Relaxed structures: CoCuGaSb

Biaxial strain was applied to CoCuGaSb in the (001) plane. Positive strain is tensile. Indices refer to the conventional cell of the ordered crystal (Pmc21). The atoms and the rest of the lattice relaxed, so that the only stress is the imposed one.

CoCuGaSb (Pmc21), -2% biaxial strain in the (001) plane, relaxed in PBEsol (VASP):
{"group": "Pmc2_1", "cell": {"a": 3.565, "b": 5.746, "c": 5.84}, "sites": [["Co", "2a", 0, 0.0832, 0.5096], ["Cu", "2b", 0.5, 0.4322, 0.4833], ["Ga", "2a", 0, 0.3333, 0.1888], ["Sb", "2b", 0.5, 0.1491, 0.8184]]}

CoCuGaSb (Pmc21), -1% biaxial strain in the (001) plane, relaxed in PBEsol (VASP):
{"group": "Pmc2_1", "cell": {"a": 3.601, "b": 5.805, "c": 5.759}, "sites": [["Co", "2a", 0, 0.0791, 0.5092], ["Cu", "2b", 0.5, 0.4339, 0.4834], ["Ga", "2a", 0, 0.3333, 0.1895], ["Sb", "2b", 0.5, 0.1493, 0.8179]]}

CoCuGaSb (Pmc21), +1% biaxial strain in the (001) plane, relaxed in PBEsol (VASP):
{"group": "Pmc2_1", "cell": {"a": 3.674, "b": 5.922, "c": 5.612}, "sites": [["Co", "2a", 0, 0.0705, 0.509], ["Cu", "2b", 0.5, 0.4385, 0.4836], ["Ga", "2a", 0, 0.3319, 0.1921], ["Sb", "2b", 0.5, 0.1493, 0.8153]]}

CoCuGaSb (Pmc21), +2% biaxial strain in the (001) plane, relaxed in PBEsol (VASP):
{"group": "Pmc2_1", "cell": {"a": 3.71, "b": 5.981, "c": 5.543}, "sites": [["Co", "2a", 0, 0.0655, 0.5089], ["Cu", "2b", 0.5, 0.4419, 0.4838], ["Ga", "2a", 0, 0.3308, 0.194], ["Sb", "2b", 0.5, 0.1492, 0.8132]]}

CoCuGaSb (Pmc21), +2% biaxial strain in the (001) plane, other dimensions held, relaxed in PBEsol (VASP):
{"group": "Pmc2_1", "cell": {"a": 3.71, "b": 5.981, "c": 5.679}, "sites": [["Co", "2a", 0, 0.068, 0.508], ["Cu", "2b", 0.5, 0.4404, 0.4848], ["Ga", "2a", 0, 0.3294, 0.1942], ["Sb", "2b", 0.5, 0.1493, 0.813]]}
